Relaxed structures: Na2UO4

In Na2UO4, every Na atom was replaced by Li or K. Each began in the structure of Na2UO4, and the atoms and the lattice relaxed within its symmetry.

Na2UO4 (I4/mmm), unstable to distortion according to a learned potential, relaxed in r2SCAN:
{"group": "I4/mmm", "cell": {"a": 4.335, "c": 11.653}, "sites": [["Na", "4e", 0, 0, 0.3552], ["O", "4c", 0, 0.5, 0], ["O", "4e", 0, 0, 0.1634], ["U", "2a", 0, 0, 0]]}

Na2UO4 (I4/mmm), unstable to distortion according to a learned potential, relaxed in PBEsol:
{"group": "I4/mmm", "cell": {"a": 4.312, "c": 11.74}, "sites": [["Na", "4e", 0, 0, 0.3536], ["O", "4c", 0, 0.5, 0], ["O", "4e", 0, 0, 0.1628], ["U", "2a", 0, 0, 0]]}

Na2UO4 (I4/mmm), unstable to distortion according to a learned potential, relaxed in LDA+U+SOC:
{"group": "I4/mmm", "cell": {"a": 4.298, "c": 11.426}, "sites": [["Na", "4e", 0, 0, 0.3563], ["O", "4c", 0, 0.5, 0], ["O", "4e", 0, 0, 0.1656], ["U", "2a", 0, 0, 0]]}

Li2UO4 (I4/mmm), unstable to distortion according to a learned potential, relaxed in r2SCAN:
{"group": "I4/mmm", "cell": {"a": 4.345, "c": 10.337}, "sites": [["Li", "4e", 0, 0, 0.3588], ["O", "4c", 0, 0.5, 0], ["O", "4e", 0, 0, 0.1828], ["U", "2a", 0, 0, 0]]}

Li2UO4 (I4/mmm), unstable to distortion according to a learned potential, relaxed in PBEsol:
{"group": "I4/mmm", "cell": {"a": 4.318, "c": 10.397}, "sites": [["Li", "4e", 0, 0, 0.3574], ["O", "4c", 0, 0.5, 0], ["O", "4e", 0, 0, 0.1824], ["U", "2a", 0, 0, 0]]}

K2UO4 (I4/mmm), relaxed in LDA+U+SOC:
{"group": "I4/mmm", "cell": {"a": 4.29, "c": 12.846}, "sites": [["K", "4e", 0, 0, 0.3493], ["O", "4c", 0, 0.5, 0], ["O", "4e", 0, 0, 0.1492], ["U", "2a", 0, 0, 0]]}
